Relaxed structures: SiSn

In SiSn, every Sn atom was replaced by C or Ge. Each began in the structure of SiSn, and the atoms and the lattice relaxed within its symmetry.

SiSn (R3m), relaxed in PBEsol (VASP):
{"group": "R3m", "cell": {"a": 4.22, "c": 52.174}, "sites": [["Si", "3a", 0, 0, 0.0557], ["Si", "3a", 0, 0, 0.1007], ["Si", "3a", 0, 0, 0.3014], ["Si", "3a", 0, 0, 0.4458], ["Si", "3a", 0, 0, 0.8459], ["Sn", "3a", 0, 0, 0.2521], ["Sn", "3a", 0, 0, 0.4958], ["Sn", "3a", 0, 0, 0.6516], ["Sn", "3a", 0, 0, 0.7058], ["Sn", "3a", 0, 0, 0.8952]]}

SiSn (R3m), relaxed in rVV10 (Quantum ESPRESSO):
{"group": "R3m", "cell": {"a": 4.286, "c": 53.072}, "sites": [["Si", "3a", 0, 0, 0.0557], ["Si", "3a", 0, 0, 0.1005], ["Si", "3a", 0, 0, 0.3013], ["Si", "3a", 0, 0, 0.446], ["Si", "3a", 0, 0, 0.8461], ["Sn", "3a", 0, 0, 0.252], ["Sn", "3a", 0, 0, 0.4959], ["Sn", "3a", 0, 0, 0.6515], ["Sn", "3a", 0, 0, 0.7057], ["Sn", "3a", 0, 0, 0.8953]]}

SiSn (R3m), relaxed in r2SCAN+rVV10 (VASP):
{"group": "R3m", "cell": {"a": 4.233, "c": 52.253}, "sites": [["Si", "3a", 0, 0, 0.1537], ["Si", "3a", 0, 0, 0.5539], ["Si", "3a", 0, 0, 0.6988], ["Si", "3a", 0, 0, 0.8995], ["Si", "3a", 0, 0, 0.9444], ["Sn", "3a", 0, 0, 0.1044], ["Sn", "3a", 0, 0, 0.2945], ["Sn", "3a", 0, 0, 0.3487], ["Sn", "3a", 0, 0, 0.5039], ["Sn", "3a", 0, 0, 0.7482]]}

SiSn (R3m), relaxed in PBE (CP2K):
{"group": "R3m", "cell": {"a": 4.294, "c": 53.063}, "sites": [["Si", "3a", 0, 0, 0.1538], ["Si", "3a", 0, 0, 0.5539], ["Si", "3a", 0, 0, 0.6989], ["Si", "3a", 0, 0, 0.8996], ["Si", "3a", 0, 0, 0.9442], ["Sn", "3a", 0, 0, 0.1044], ["Sn", "3a", 0, 0, 0.2943], ["Sn", "3a", 0, 0, 0.3487], ["Sn", "3a", 0, 0, 0.504], ["Sn", "3a", 0, 0, 0.7483]]}

SiC (R3m), unstable to distortion according to a learned potential, relaxed in PBEsol (VASP):
{"group": "R3m", "cell": {"a": 2.924, "c": 43.715}, "sites": [["C", "3a", 0, 0, 0.1243], ["C", "3a", 0, 0, 0.2532], ["C", "3a", 0, 0, 0.2891], ["C", "3a", 0, 0, 0.5274], ["C", "3a", 0, 0, 0.8494], ["Si", "3a", 0, 0, 0.0261], ["Si", "3a", 0, 0, 0.0811], ["Si", "3a", 0, 0, 0.5706], ["Si", "3a", 0, 0, 0.806], ["Si", "3a", 0, 0, 0.9724]]}

SiC (started in R3m), unstable to distortion according to a learned potential, relaxed in PBE (CP2K):
{"group": "Cm", "cell": {"a": 5.094, "b": 2.941, "c": 14.715, "beta": 96.62}, "sites": [["C", "2a", 0.0276, 0.5, 0.7577], ["C", "2a", 0.1244, 0, 0.5487], ["C", "2a", 0.253, 0, 0.934], ["C", "2a", 0.2892, 0, 0.0431], ["C", "2a", 0.3494, 0.5, 0.7231], ["Si", "2a", 0.026, 0, 0.2528], ["Si", "2a", 0.0707, 0.5, 0.8871], ["Si", "2a", 0.0813, 0, 0.4187], ["Si", "2a", 0.3061, 0.5, 0.5931], ["Si", "2a", 0.4721, 0.5, 0.0918]]}

SiGe (R3m), relaxed in PBEsol (VASP):
{"group": "R3m", "cell": {"a": 3.921, "c": 47.964}, "sites": [["Ge", "3a", 0, 0, 0.2503], ["Ge", "3a", 0, 0, 0.4993], ["Ge", "3a", 0, 0, 0.65], ["Ge", "3a", 0, 0, 0.7013], ["Ge", "3a", 0, 0, 0.8991], ["Si", "3a", 0, 0, 0.0512], ["Si", "3a", 0, 0, 0.1002], ["Si", "3a", 0, 0, 0.3002], ["Si", "3a", 0, 0, 0.4491], ["Si", "3a", 0, 0, 0.8492]]}

SiGe (R3m), relaxed in rVV10 (Quantum ESPRESSO):
{"group": "R3m", "cell": {"a": 3.968, "c": 48.562}, "sites": [["Ge", "3a", 0, 0, 0.2503], ["Ge", "3a", 0, 0, 0.4993], ["Ge", "3a", 0, 0, 0.65], ["Ge", "3a", 0, 0, 0.7013], ["Ge", "3a", 0, 0, 0.8991], ["Si", "3a", 0, 0, 0.0513], ["Si", "3a", 0, 0, 0.1002], ["Si", "3a", 0, 0, 0.3002], ["Si", "3a", 0, 0, 0.4491], ["Si", "3a", 0, 0, 0.8492]]}

SiGe (R3m), relaxed in r2SCAN+rVV10 (VASP):
{"group": "R3m", "cell": {"a": 3.921, "c": 47.984}, "sites": [["Ge", "3a", 0, 0, 0.2503], ["Ge", "3a", 0, 0, 0.4993], ["Ge", "3a", 0, 0, 0.65], ["Ge", "3a", 0, 0, 0.7013], ["Ge", "3a", 0, 0, 0.8991], ["Si", "3a", 0, 0, 0.0512], ["Si", "3a", 0, 0, 0.1002], ["Si", "3a", 0, 0, 0.3002], ["Si", "3a", 0, 0, 0.4491], ["Si", "3a", 0, 0, 0.8493]]}

SiGe (R3m), relaxed in PBE (CP2K):
{"group": "R3m", "cell": {"a": 3.967, "c": 48.56}, "sites": [["Ge", "3a", 0, 0, 0.101], ["Ge", "3a", 0, 0, 0.2985], ["Ge", "3a", 0, 0, 0.3499], ["Ge", "3a", 0, 0, 0.5009], ["Ge", "3a", 0, 0, 0.7497], ["Si", "3a", 0, 0, 0.1509], ["Si", "3a", 0, 0, 0.5511], ["Si", "3a", 0, 0, 0.6998], ["Si", "3a", 0, 0, 0.8998], ["Si", "3a", 0, 0, 0.9485]]}

SiGe (Cm), held on the lattice of SiSn, relaxed in PBEsol (VASP):
{"group": "Cm", "cell": {"a": 7.31, "b": 4.221, "c": 17.56, "beta": 97.98}, "sites": [["Ge", "2a", 0.0009, 0.5, 0.5025], ["Ge", "2a", 0.101, 0, 0.3032], ["Ge", "2a", 0.2499, 0.5, 0.2497], ["Ge", "2a", 0.2982, 0, 0.8946], ["Ge", "2a", 0.3501, 0, 0.0502], ["Si", "2a", 0.0509, 0.5, 0.6526], ["Si", "2a", 0.1509, 0, 0.4525], ["Si", "2a", 0.2, 0.5, 0.1001], ["Si", "2a", 0.4, 0.5, 0.6998], ["Si", "2a", 0.4482, 0.5, 0.8447]]}

SiGe (Cm), held on the lattice of SiSn, relaxed in PBE (CP2K):
{"group": "Cm", "cell": {"a": 7.438, "b": 4.294, "c": 17.854, "beta": 98.02}, "sites": [["Ge", "2a", 0.001, 0.5, 0.5031], ["Ge", "2a", 0.1013, 0, 0.3039], ["Ge", "2a", 0.2498, 0.5, 0.2495], ["Ge", "2a", 0.2978, 0, 0.8934], ["Ge", "2a", 0.3501, 0, 0.0503], ["Si", "2a", 0.0511, 0.5, 0.6534], ["Si", "2a", 0.151, 0, 0.453], ["Si", "2a", 0.2, 0.5, 0.1], ["Si", "2a", 0.4, 0.5, 0.6999], ["Si", "2a", 0.4478, 0.5, 0.8434]]}
